Relaxed structures: La2PtPdP2

In La2PtPdP2, one P atom in 8 (next to 3 Pd) was replaced by S, As or Se. All runs used one cell of 24 atoms, in which the atoms and the lattice relaxed.

La2PtPdP2 (P-6m2), relaxed in HSE06:
{"group": "P-6m2", "cell": {"a": 4.249, "c": 8.043}, "sites": [["La", "2h", "1/3", "2/3", 0.2492], ["P", "1a", 0, 0, 0], ["P", "1f", "2/3", "1/3", 0.5], ["Pd", "1e", "2/3", "1/3", 0], ["Pt", "1b", 0, 0, 0.5]]}

S substituting for P (next to 3 Pd) in La2PtPdP2 (P-6m2), 1 in 8, relaxed in r2SCAN:
{"group": "P-6m2", "cell": {"a": 8.483, "c": 8.153}, "sites": [["La", "2i", "2/3", "1/3", 0.2503], ["La", "6n", 0.1677, 0.3355, 0.251], ["P", "1d", "1/3", "2/3", 0.5], ["P", "3j", 0.0032, 0.5016, 0], ["P", "3k", 0.3329, 0.1664, 0.5], ["Pd", "1c", "1/3", "2/3", 0], ["Pd", "3j", 0.3418, 0.1709, 0], ["Pt", "1b", 0, 0, 0.5], ["Pt", "3k", 0.0004, 0.5002, 0.5], ["S", "1a", 0, 0, 0]]}

S substituting for P (next to 3 Pd) in La2PtPdP2 (P-6m2), 1 in 8, relaxed in PBEsol:
{"group": "P-6m2", "cell": {"a": 8.392, "c": 8.056}, "sites": [["La", "2i", "2/3", "1/3", 0.25], ["La", "6n", 0.1676, 0.3351, 0.2505], ["P", "1d", "1/3", "2/3", 0.5], ["P", "3j", 0.0023, 0.5011, 0], ["P", "3k", 0.3329, 0.1665, 0.5], ["Pd", "1c", "1/3", "2/3", 0], ["Pd", "3j", 0.3388, 0.1694, 0], ["Pt", "1b", 0, 0, 0.5], ["Pt", "3k", 0.0001, 0.5001, 0.5], ["S", "1a", 0, 0, 0]]}

S substituting for P (next to 3 Pd) in La2PtPdP2 (P-6m2), 1 in 8, relaxed in HSE06:
{"group": "P-6m2", "cell": {"a": 8.478, "c": 8.079}, "sites": [["La", "2h", "1/3", "2/3", 0.2501], ["La", "6n", 0.3307, 0.1654, 0.2512], ["P", "1b", 0, 0, 0.5], ["P", "3j", 0.1653, 0.3305, 0], ["P", "3k", 0.5002, 0.0005, 0.5], ["Pd", "1a", 0, 0, 0], ["Pd", "3j", 0.0066, 0.5033, 0], ["Pt", "1f", "2/3", "1/3", 0.5], ["Pt", "3k", 0.1665, 0.3329, 0.5], ["S", "1e", "2/3", "1/3", 0]]}

As substituting for P (next to 3 Pd) in La2PtPdP2 (P-6m2), 1 in 8, relaxed in r2SCAN:
{"group": "P-6m2", "cell": {"a": 8.524, "c": 8.14}, "sites": [["As", "1a", 0, 0, 0], ["La", "2i", "2/3", "1/3", 0.2499], ["La", "6n", 0.1676, 0.3352, 0.2507], ["P", "1d", "1/3", "2/3", 0.5], ["P", "3j", 0.0019, 0.501, 0], ["P", "3k", 0.3329, 0.1664, 0.5], ["Pd", "1c", "1/3", "2/3", 0], ["Pd", "3j", 0.3436, 0.1718, 0], ["Pt", "1b", 0, 0, 0.5], ["Pt", "3k", 0.5, 0, 0.5]]}

As substituting for P (next to 3 Pd) in La2PtPdP2 (P-6m2), 1 in 8, relaxed in PBEsol:
{"group": "P-6m2", "cell": {"a": 8.44, "c": 8.033}, "sites": [["As", "1e", "2/3", "1/3", 0], ["La", "2h", "1/3", "2/3", 0.25], ["La", "6n", 0.3314, 0.1657, 0.2506], ["P", "1b", 0, 0, 0.5], ["P", "3j", 0.1658, 0.3315, 0], ["P", "3k", 0.5003, 0.0005, 0.5], ["Pd", "1a", 0, 0, 0], ["Pd", "3j", 0.0099, 0.5049, 0], ["Pt", "1f", "2/3", "1/3", 0.5], ["Pt", "3k", 0.1667, 0.3334, 0.5]]}

As substituting for P (next to 3 Pd) in La2PtPdP2 (P-6m2), 1 in 8, relaxed in HSE06:
{"group": "P-6m2", "cell": {"a": 8.529, "c": 8.045}, "sites": [["As", "1a", 0, 0, 0], ["La", "2i", "2/3", "1/3", 0.2497], ["La", "6n", 0.1677, 0.3353, 0.2505], ["P", "1d", "1/3", "2/3", 0.5], ["P", "3j", 0.0017, 0.5009, 0], ["P", "3k", 0.3329, 0.1665, 0.5], ["Pd", "1c", "1/3", "2/3", 0], ["Pd", "3j", 0.3428, 0.1714, 0], ["Pt", "1b", 0, 0, 0.5], ["Pt", "3k", 0, 0.5, 0.5]]}

Se substituting for P (next to 3 Pd) in La2PtPdP2 (P-6m2), 1 in 8, relaxed in r2SCAN:
{"group": "P-6m2", "cell": {"a": 8.518, "c": 8.169}, "sites": [["La", "2h", "1/3", "2/3", 0.2512], ["La", "6n", 0.3286, 0.1643, 0.2528], ["P", "1b", 0, 0, 0.5], ["P", "3j", 0.1643, 0.3286, 0], ["P", "3k", 0.5006, 0.0011, 0.5], ["Pd", "1a", 0, 0, 0], ["Pd", "3j", 0.0175, 0.5087, 0], ["Pt", "1f", "2/3", "1/3", 0.5], ["Pt", "3k", 0.1666, 0.3333, 0.5], ["Se", "1e", "2/3", "1/3", 0]]}

Se substituting for P (next to 3 Pd) in La2PtPdP2 (P-6m2), 1 in 8, relaxed in PBEsol:
{"group": "P-6m2", "cell": {"a": 8.429, "c": 8.068}, "sites": [["La", "2h", "1/3", "2/3", 0.2513], ["La", "6n", 0.329, 0.1645, 0.2523], ["P", "1b", 0, 0, 0.5], ["P", "3j", 0.1647, 0.3294, 0], ["P", "3k", 0.5006, 0.0011, 0.5], ["Pd", "1a", 0, 0, 0], ["Pd", "3j", 0.0152, 0.5076, 0], ["Pt", "1f", "2/3", "1/3", 0.5], ["Pt", "3k", 0.1668, 0.3336, 0.5], ["Se", "1e", "2/3", "1/3", 0]]}

Se substituting for P (next to 3 Pd) in La2PtPdP2 (P-6m2), 1 in 8, relaxed in HSE06:
{"group": "P-6m2", "cell": {"a": 8.51, "c": 8.099}, "sites": [["La", "2h", "1/3", "2/3", 0.251], ["La", "6n", 0.3284, 0.1642, 0.2528], ["P", "1b", 0, 0, 0.5], ["P", "3j", 0.1646, 0.3291, 0], ["P", "3k", 0.5005, 0.001, 0.5], ["Pd", "1a", 0, 0, 0], ["Pd", "3j", 0.0151, 0.5076, 0], ["Pt", "1f", "2/3", "1/3", 0.5], ["Pt", "3k", 0.1666, 0.3331, 0.5], ["Se", "1e", "2/3", "1/3", 0]]}
